Computed properties of Cd3Hg2Se2Te3 (R3m)

The starting structure is that of CdTe (F-43m), with 2/5 of the Te replaced by Se and 2/5 of the Cd replaced by Hg in one ordered arrangement.

How was it computed?
Structure relaxed by r2SCAN in the program VASP. Relaxed separately: PBEsol (VASP) and the machine-learned potential PET-OMat-S.

Computing times, on virtual CPUs of a shared AMD EPYC server
Method | k-points | One run
r2SCAN (VASP) | 6×6×1 | 4.7 min on 2 CPUs
PBEsol (VASP) | 6×6×1 | 1.7 min on 2 CPUs
PET-OMat-S | n/a | under 1 s on 1 CPU
One run is the wall time to compute the 10-atom cell from scratch, at fixed geometry with those k-points, plus any analysis of its bands, orbitals and charges, which differs between methods.

What does the calculation predict?
Property | Method and value
Formation energy (eV/atom) | r2SCAN gives −0.444, PBEsol gives −0.315, PET-OMat-S gives −0.365
Bulk modulus (GPa) | PBEsol gives 45, PET-OMat-S gives 37
Shear modulus (GPa) | PBEsol gives 14, PET-OMat-S gives 14

mBJ in the program VASP has no result, as it failed a test of convergence.

What is known of its stability?
At 0 K, PBEsol finds no imaginary vibration at the zone centre.

Where are the atoms?
{"space_group": "R3m (No. 160, hexagonal axes)", "abc_angstrom": [4.534, 4.534, 55.388], "angles": [90, 90, 120], "sites": [["Se", "3a", 0, 0, 0.0485], ["Se", "3a", 0, 0, 0.6526], ["Cd", "3a", 0, 0, 0.395], ["Cd", "3a", 0, 0, 0.2018], ["Cd", "3a", 0, 0, 0.6047], ["Te", "3a", 0, 0, 0.4466], ["Te", "3a", 0, 0, 0.8498], ["Te", "3a", 0, 0, 0.2528], ["Hg", "3a", 0, 0, 0.9995], ["Hg", "3a", 0, 0, 0.7988]]}